Computed properties of Ba3HfO5 (I4/mcm)

This crystal was modelled from Ba3TiO5 (I4/mcm) by replacing Ti by Hf.

How was it computed?
LDA: plane-wave DFT (our DFT code), gave the structure
PBEsol0: hybrid DFT (our DFT code), at the LDA geometry
SevenNet-0: machine-learned potential, relaxed for itself

Computing times, on virtual CPUs of a shared Intel Xeon (Granite Rapids) server
Method | k-points | One run
LDA (our DFT code) | 6×6×6 | 83 s on 1 CPU
r2SCAN (our DFT code) | 6×6×6 | 2.4 min on 2 CPUs
PBEsol0 (our DFT code) | 4×4×4 | 89 s on 16 CPUs
SevenNet-0 | n/a | under 1 s on 1 CPU
One run is the wall time to compute the 18-atom cell from scratch, at fixed geometry with those k-points, plus any analysis of its bands, orbitals and charges, which differs between methods.

A machine-learned potential finds that this structure, once disturbed, distorts and gains at least 11 meV per atom.

Where are the atoms?
The crystal is tetragonal (I4/mcm). Its primitive cell in extended XYZ format, in Å:
18
Lattice="-3.5779 3.5779 6.1094 3.5779 -3.5779 6.1094 3.5779 3.5779 -6.1094" pbc="T T T"
O 1.078 4.656 1.883
O 2.5 -1.078 4.226
O -1.078 2.5 1.883
O 2.5 1.078 1.883
O -1.078 4.656 4.226
O 4.656 1.078 4.226
O 1.078 2.5 4.226
O 4.656 -1.078 1.883
O 0 0 0
O 0 0 6.109
Hf 0 3.578 3.055
Hf 3.578 0 3.055
Ba 0 0 3.055
Ba 0 0 9.164
Ba 4.86 1.282 0
Ba -1.282 2.296 6.109
Ba 2.296 1.282 6.109
Ba 1.282 2.296 0

What does the calculation predict?
Band gap (eV): LDA gives 2.67, PBEsol0 gives 4.78
Formation energy (eV/atom): LDA gives −3.186
Volume per atom (Å³): LDA gives 17.38, SevenNet-0 gives 19.43
Bulk modulus (GPa): LDA gives 76, SevenNet-0 gives 57
Harmonic-mean electron mass (m_e): LDA gives 1.068

In LDA the valence edge is mainly O p; the conduction edge is mainly Ba d and Hf d. In VASP, LDA gives a volume per atom of 17.73 Å³.

What is known of its stability?
At 0 K, LDA finds it unstable, with imaginary vibration at the zone centre (down to 101i cm⁻¹).